Relaxed structures: Mg3ZnO4

In Mg3ZnO4, one Zn atom in 4 was replaced by Cu, Ga or In. All runs used one cell of 32 atoms, in which the atoms and the lattice relaxed.

Cu substituting for Zn in Mg3ZnO4 (C2/m), 1 in 4, spin-polarized, relaxed in PBE (VASP):
{"group": "P-1", "cell": {"a": 6.691, "b": 6.771, "c": 7.993, "alpha": 65.18, "beta": 75.93, "gamma": 72.85}, "sites": [["Cu", "1c", 0, 0.5, 0], ["Mg", "2i", 0.0652, 0.9386, 0.6871], ["Mg", "2i", 0.1226, 0.3743, 0.3757], ["Mg", "2i", 0.1833, 0.8099, 0.0626], ["Mg", "2i", 0.3156, 0.6901, 0.4352], ["Mg", "2i", 0.3736, 0.1242, 0.1246], ["Mg", "2i", 0.4323, 0.5613, 0.8113], ["O", "2i", 0.0334, 0.7177, 0.3442], ["O", "2i", 0.0948, 0.1444, 0.0369], ["O", "2i", 0.1596, 0.6031, 0.7078], ["O", "2i", 0.2162, 0.0329, 0.4041], ["O", "2i", 0.2752, 0.469, 0.0909], ["O", "2i", 0.3452, 0.897, 0.7869], ["O", "2i", 0.4058, 0.3509, 0.4625], ["O", "2i", 0.4664, 0.7801, 0.1546], ["Zn", "1f", 0.5, 0, 0.5], ["Zn", "2i", 0.2481, 0.2516, 0.7512]]}

Ga substituting for Zn in Mg3ZnO4 (C2/m), 1 in 4, relaxed in PBE (VASP):
{"group": "P-1", "cell": {"a": 6.782, "b": 6.79, "c": 8.035, "alpha": 65.02, "beta": 75.38, "gamma": 72.58}, "sites": [["Ga", "1c", 0, 0.5, 0], ["Mg", "2i", 0.0657, 0.9423, 0.6844], ["Mg", "2i", 0.1254, 0.3744, 0.3771], ["Mg", "2i", 0.1859, 0.8104, 0.0641], ["Mg", "2i", 0.316, 0.6907, 0.4351], ["Mg", "2i", 0.3771, 0.1233, 0.1259], ["Mg", "2i", 0.4355, 0.5606, 0.8118], ["O", "2i", 0.035, 0.717, 0.3456], ["O", "2i", 0.0914, 0.1513, 0.0365], ["O", "2i", 0.1565, 0.6011, 0.7143], ["O", "2i", 0.2155, 0.0331, 0.404], ["O", "2i", 0.2839, 0.4673, 0.0953], ["O", "2i", 0.3426, 0.8987, 0.7864], ["O", "2i", 0.4073, 0.3511, 0.4636], ["O", "2i", 0.4655, 0.7827, 0.154], ["Zn", "1f", 0.5, 0, 0.5], ["Zn", "2i", 0.2513, 0.2485, 0.7483]]}

In substituting for Zn in Mg3ZnO4 (C2/m), 1 in 4, relaxed in PBE (VASP):
{"group": "P-1", "cell": {"a": 6.836, "b": 6.843, "c": 8.093, "alpha": 65.12, "beta": 75.34, "gamma": 72.53}, "sites": [["In", "1c", 0, 0.5, 0], ["Mg", "2i", 0.0661, 0.9458, 0.6819], ["Mg", "2i", 0.1261, 0.3735, 0.3806], ["Mg", "2i", 0.1878, 0.8119, 0.0647], ["Mg", "2i", 0.3169, 0.6912, 0.4344], ["Mg", "2i", 0.3804, 0.1206, 0.1276], ["Mg", "2i", 0.4382, 0.5623, 0.8087], ["O", "2i", 0.0349, 0.7158, 0.3453], ["O", "2i", 0.0945, 0.14, 0.04], ["O", "2i", 0.1613, 0.607, 0.7048], ["O", "2i", 0.216, 0.0347, 0.4033], ["O", "2i", 0.2917, 0.4666, 0.0992], ["O", "2i", 0.342, 0.899, 0.7859], ["O", "2i", 0.4067, 0.3502, 0.4652], ["O", "2i", 0.4675, 0.7822, 0.1544], ["Zn", "1f", 0.5, 0, 0.5], ["Zn", "2i", 0.253, 0.2468, 0.7465]]}
